Mg3Sc2Co2 (C2/m)

This crystal was modelled from Mg3Y2Co2 (C2/m) by replacing Y by Sc.

How was it computed?
Structure relaxed by PBEsol in the program VASP. Also run on that structure: r2SCAN (VASP). Relaxed separately: the machine-learned potential MACE-MPA-0.

Computing times, on virtual CPUs of a shared Intel Xeon server
Method | k-points | One run
PBEsol (VASP) | 9×9×5 | 59 s on 12 CPUs
r2SCAN (VASP) | 9×9×5 | 4.4 min on 6 CPUs
MACE-MPA-0 | n/a | under 1 s on 1 CPU
One run is the wall time to compute the 7-atom cell from scratch, at fixed geometry with those k-points, plus any analysis of its bands, orbitals and charges, which differs between methods.

The properties listed below are for a state with no moment on Co. The density of states is a broadened average over interpolated bands, and can be 20% or more from the value at the Fermi level itself.

What does the calculation predict?
Property | Method and value
Formation energy (eV/atom) | PBEsol gives −0.113, MACE-MPA-0 gives −0.116
Volume per atom (Å³) | PBEsol gives 18.08, MACE-MPA-0 gives 18.81
Bulk modulus (GPa) | MACE-MPA-0 gives 58
Density of states at E_F (states/eV per atom) | PBEsol gives 0.72, r2SCAN gives 0.63

It has no band gap in PBEsol, and the states at the Fermi level are mainly Co d and Sc d.

What is known of its stability?
At 0 K, MACE-MPA-0 finds no imaginary vibration in a supercell of 56 atoms.

Where are the atoms?
The crystal is monoclinic (C2/m). Its primitive cell in POSCAR format:
Mg3Sc2Co2
1.0
-0.6894 4.7513 -1.9765
-0.6894 4.7513 1.9765
6.7273 0.0755 0
Mg Co Sc
3 2 2
Direct
0 0 0
0.3131 0.3131 0.1525
0.6869 0.6869 0.8475
0.0811 0.0811 0.6278
0.9189 0.9189 0.3722
0.3682 0.3682 0.6166
0.6318 0.6318 0.3834